Relaxed structures: ScGaAlN3

Hydrostatic pressure was applied to ScGaAlN3. The atoms and the lattice relaxed at each pressure.

ScGaAlN3 (I4mm), at 4 GPa, relaxed in r2SCAN (VASP):
{"group": "I4mm", "cell": {"a": 3.038, "c": 12.583}, "sites": [["Al", "2a", 0, 0, 0.0021], ["Ga", "2a", 0, 0, 0.663], ["N", "2a", 0, 0, 0.1586], ["N", "2a", 0, 0, 0.5047], ["N", "2a", 0, 0, 0.8388], ["Sc", "2a", 0, 0, 0.3329]]}

ScGaAlN3 (I4mm), at 4 GPa, relaxed in PBEsol (Quantum ESPRESSO):
{"group": "I4mm", "cell": {"a": 3.027, "c": 12.542}, "sites": [["Al", "2a", 0, 0, 0.0017], ["Ga", "2a", 0, 0, 0.6637], ["N", "2a", 0, 0, 0.1592], ["N", "2a", 0, 0, 0.5044], ["N", "2a", 0, 0, 0.8384], ["Sc", "2a", 0, 0, 0.3327]]}

ScGaAlN3 (I4mm), at 8 GPa, relaxed in r2SCAN (VASP):
{"group": "I4mm", "cell": {"a": 3.021, "c": 12.521}, "sites": [["Al", "2a", 0, 0, 0.002], ["Ga", "2a", 0, 0, 0.6633], ["N", "2a", 0, 0, 0.1586], ["N", "2a", 0, 0, 0.5047], ["N", "2a", 0, 0, 0.8386], ["Sc", "2a", 0, 0, 0.3328]]}

ScGaAlN3 (I4mm), at 8 GPa, relaxed in PBEsol (Quantum ESPRESSO):
{"group": "I4mm", "cell": {"a": 3.01, "c": 12.482}, "sites": [["Al", "2a", 0, 0, 0.0016], ["Ga", "2a", 0, 0, 0.664], ["N", "2a", 0, 0, 0.1592], ["N", "2a", 0, 0, 0.5043], ["N", "2a", 0, 0, 0.8383], ["Sc", "2a", 0, 0, 0.3326]]}

ScGaAlN3 (I4mm), at 16 GPa, relaxed in r2SCAN (VASP):
{"group": "I4mm", "cell": {"a": 2.991, "c": 12.412}, "sites": [["Al", "2a", 0, 0, 0.0017], ["Ga", "2a", 0, 0, 0.6638], ["N", "2a", 0, 0, 0.1587], ["N", "2a", 0, 0, 0.5046], ["N", "2a", 0, 0, 0.8385], ["Sc", "2a", 0, 0, 0.3327]]}

ScGaAlN3 (I4mm), at 16 GPa, relaxed in PBEsol (Quantum ESPRESSO):
{"group": "I4mm", "cell": {"a": 2.98, "c": 12.374}, "sites": [["Al", "2a", 0, 0, 0.0014], ["Ga", "2a", 0, 0, 0.6644], ["N", "2a", 0, 0, 0.1593], ["N", "2a", 0, 0, 0.5042], ["N", "2a", 0, 0, 0.8382], ["Sc", "2a", 0, 0, 0.3325]]}
